Crystal record: BaSr3Ag4In4 (Pm)

BaSr3Ag4In4 was built from BaZnIn (C2/m) by replacing 75% of the Ba by Sr in an ordered pattern, then replacing Zn by Ag.

Structure relaxed by r2SCAN in a DFT program. Relaxed separately: the hybrid HSE06 and PBEsol.

Computing times, on virtual CPUs of a shared AMD EPYC server
Method | k-points | One run
r2SCAN | 6×4×4 | 3.8 min on 1 CPU
PBEsol | 6×4×4 | 2 min on 1 CPU
HSE06 | 6×4×4 | 1.7 min on 8 CPUs
One run is the wall time to compute the 12-atom cell from scratch, at fixed geometry with those k-points, plus any analysis of its bands, orbitals and charges, which differs between methods.

HSE06 tends to make a metal's bands too wide and its moments too large, so a GGA is often nearer to measurement. The density of states is a broadened average over interpolated bands, and can be 20% or more from the value at the Fermi level itself.

data_BaSr3Ag4In4
_symmetry_space_group_name_H-M 'Pm'
_symmetry_Int_Tables_number 6
_cell_length_a 8.154
_cell_length_b 5.032
_cell_length_c 8.337
_cell_angle_alpha 90
_cell_angle_beta 93.51
_cell_angle_gamma 90
loop_
_atom_site_label
_atom_site_fract_x
_atom_site_fract_y
_atom_site_fract_z
Ag1 0.0568 0 0.3297
Ag2 0.5672 0.5 0.8434
Ag3 0.9306 0 0.6643
Ag4 0.4387 0.5 0.1626
In1 0.445 0 0.3284
In2 0.929 0.5 0.8302
In3 0.5666 0 0.6723
In4 0.062 0.5 0.164
Sr1 0.7462 0 0.0524
Ba1 0.2467 0.5 0.5554
Sr2 0.2542 0 0.9534
Sr3 0.7571 0.5 0.4439

Property | Method and value
Formation energy (eV/atom) | r2SCAN gives −0.421, HSE06 gives −0.381, PBEsol gives −0.375
Volume per atom (Å³) | r2SCAN gives 28.45, HSE06 gives 29.12, PBEsol gives 27.13
Bulk modulus (GPa) | PBEsol gives 44
Density of states within 0.4 eV of E_F (states/eV per atom) | r2SCAN gives 0.55, HSE06 gives 0.47, PBEsol gives 0.59
Shear modulus (GPa) | PBEsol gives 14

It has no band gap in r2SCAN. It has none in HSE06 either.

At 0 K, r2SCAN finds no imaginary vibration at the zone centre.